Relaxed structures: ScPd2Cu

In ScPd2Cu, every Sc atom was replaced by Mg or Hf. Each began in the structure of ScPd2Cu, and the atoms and the lattice relaxed within its symmetry.

ScPd2Cu (P4/mmm), relaxed in BEEF-vdW (VASP):
{"group": "P4/mmm", "cell": {"a": 4.089, "c": 3.751}, "sites": [["Cu", "1c", 0.5, 0.5, 0], ["Pd", "2e", 0, 0.5, 0.5], ["Sc", "1a", 0, 0, 0]]}

ScPd2Cu (P4/mmm), relaxed in LDA (Quantum ESPRESSO):
{"group": "P4/mmm", "cell": {"a": 3.943, "c": 3.638}, "sites": [["Cu", "1c", 0.5, 0.5, 0], ["Pd", "2e", 0, 0.5, 0.5], ["Sc", "1a", 0, 0, 0]]}

MgPd2Cu (P4/mmm), relaxed in r2SCAN (VASP):
{"group": "P4/mmm", "cell": {"a": 4.277, "c": 3.105}, "sites": [["Cu", "1c", 0.5, 0.5, 0], ["Mg", "1a", 0, 0, 0], ["Pd", "2e", 0, 0.5, 0.5]]}

MgPd2Cu (P4/mmm), relaxed in PBEsol (VASP):
{"group": "P4/mmm", "cell": {"a": 4.251, "c": 3.096}, "sites": [["Cu", "1c", 0.5, 0.5, 0], ["Mg", "1a", 0, 0, 0], ["Pd", "2e", 0, 0.5, 0.5]]}

HfPd2Cu (P4/mmm), relaxed in BEEF-vdW (VASP):
{"group": "P4/mmm", "cell": {"a": 4.042, "c": 3.927}, "sites": [["Cu", "1c", 0.5, 0.5, 0], ["Hf", "1a", 0, 0, 0], ["Pd", "2e", 0, 0.5, 0.5]]}
